Computed properties of Cd2Be6S5Te3 (P3m1)

This crystal was built from Cd2Zn6S5Te3 (P3m1; itself made from ZnS by substitution) by replacing Zn by Be.

Method
r2SCAN: meta-GGA DFT (VASP), gave the structure
HSE06: hybrid DFT (VASP), at the r2SCAN geometry
PBEsol: plane-wave DFT (VASP), relaxed for itself

Computing times, on virtual CPUs of a shared Intel Xeon server
Method | k-points | One run
r2SCAN (VASP) | 10×10×1 | 3.3 min on 4 CPUs
PBEsol (VASP) | 10×10×1 | 2.3 min on 1 CPU
HSE06 (VASP) | 6×6×1 | 13 min on 16 CPUs
One run is the wall time to compute the 16-atom cell from scratch, at fixed geometry with those k-points, plus any analysis of its bands, orbitals and charges, which differs between methods.

Spin-orbit coupling is left out of the properties listed below, though the crystal holds Te. The formation energy's elemental references include the S8 molecule. The density of states is a broadened average over interpolated bands, and can be 20% or more from the value at the Fermi level itself.

Structure
data_Cd2Be6S5Te3
_symmetry_space_group_name_H-M 'P3m1'
_symmetry_Int_Tables_number 156
_cell_length_a 3.801
_cell_length_b 3.801
_cell_length_c 25.626
_cell_angle_alpha 90
_cell_angle_beta 90
_cell_angle_gamma 120
loop_
_atom_site_label
_atom_site_fract_x
_atom_site_fract_y
_atom_site_fract_z
S1 0.3333 0.6667 0.2294
S2 0 0 0.3354
S3 0 0 0.1229
S4 0.3333 0.6667 0.7017
S5 0 0 0.8455
Be1 0.6667 0.3333 0.3593
Be2 0.3333 0.6667 0.1477
Be3 0 0 0.254
Be4 0.6667 0.3333 0.8683
Be5 0.3333 0.6667 0.6208
Be6 0 0 0.4903
Cd1 0 0 0.0255
Cd2 0 0 0.747
Te1 0.6667 0.3333 0.4547
Te2 0.6667 0.3333 0.9629
Te3 0 0 0.5845

Properties
Band gap (eV): r2SCAN gives 0.24, HSE06 gives 0.61, PBEsol gives 0.00
Formation energy (eV/atom): r2SCAN gives −0.671, PBEsol gives −0.550
Volume per atom (Å³): r2SCAN gives 20.04, PBEsol gives 19.51
Density of states within 0.4 eV of E_F (states/eV per atom): PBEsol gives 0.08

The r2SCAN gap is so narrow that the bands may be crossed or inverted.

Stability
At 0 K, the machine-learned potential PET-MAD-S 1.6 finds no imaginary vibration in a supercell of 64 atoms.